Relaxed structures from a DFT study of InGaZnO4 (R3m) with Sb on 11.1% of the In sites (1.4×10²¹ cm⁻³); crystal with Ga and Zn in separate layers, periodic array of neutral dopants, at the undoped r2SCAN lattice

They can include metastable forms, forms that only their symmetry keeps from distorting, and reference structures, such as a clean host or a free molecule. Many lattices were held, and may come from another functional.

A doped cell (9 Ga, 8 In, 36 O, 1 Sb and 9 Zn atoms), relaxed in r2SCAN on the undoped crystal's lattice:
63
Lattice="-4.966 8.6013 0 9.932 0 0 4.966 -0.9557 -8.5883" pbc="T T T"
Zn 8.295 -0.945 -8.571
Zn 14.879 -0.945 -8.572
Zn 11.587 4.754 -8.569
O 1.655 6.69 -8.055
O 4.962 0.967 -8.027
O 8.28 0.967 -8.028
O 11.588 0.955 -8.037
O 3.326 3.816 -8.027
O 6.62 3.829 -8.039
O 9.915 3.816 -8.028
O 4.978 6.682 -8.03
O 8.264 6.682 -8.029
Ga 4.967 0.961 -6.065
Ga 8.276 0.962 -6.065
Ga 11.588 0.955 -6.07
O 3.303 1.91 -6.063
O 6.621 1.916 -6.095
O 9.94 1.909 -6.064
Ga 3.312 3.822 -6.065
Ga 6.621 3.823 -6.068
Ga 9.929 3.821 -6.066
O 1.654 4.777 -6.101
O 4.965 4.782 -6.062
O 8.276 4.782 -6.063
Ga 1.655 6.688 -6.076
Ga 4.97 6.688 -6.068
Ga 8.271 6.689 -6.069
O -0.003 7.641 -6.087
O 3.313 7.642 -6.089
O 6.621 7.65 -6.071
O 1.656 0.939 -4.091
O 4.973 0.956 -4.125
O 8.269 0.957 -4.125
O 0.009 3.828 -4.114
O 3.301 3.828 -4.113
O 6.621 3.814 -4.122
O -1.668 6.702 -4.097
O 1.655 6.682 -4.122
O 4.976 6.701 -4.097
In 3.328 1.931 -3.042
In 6.621 1.912 -3.042
In 9.915 1.931 -3.043
In 1.655 4.779 -3.029
In 4.959 4.756 -3.045
In 8.283 4.755 -3.046
In 0.026 7.65 -3.046
In 3.285 7.65 -3.045
Sb 6.621 7.65 -2.924
O 6.621 0.003 -1.984
O 1.656 2.865 -1.981
O 4.97 2.864 -1.983
O 8.273 2.865 -1.983
O -0.003 5.737 -1.988
O 3.314 5.736 -1.987
O 3.438 0.073 -1.943
O 9.803 0.075 -1.943
O 6.622 5.583 -1.941
Zn 6.621 0.002 -0.02
Zn 1.655 2.87 -0.008
Zn 4.968 2.866 -0.018
Zn 8.275 2.866 -0.019
Zn 0.001 5.735 -0.018
Zn 3.307 5.734 -0.018
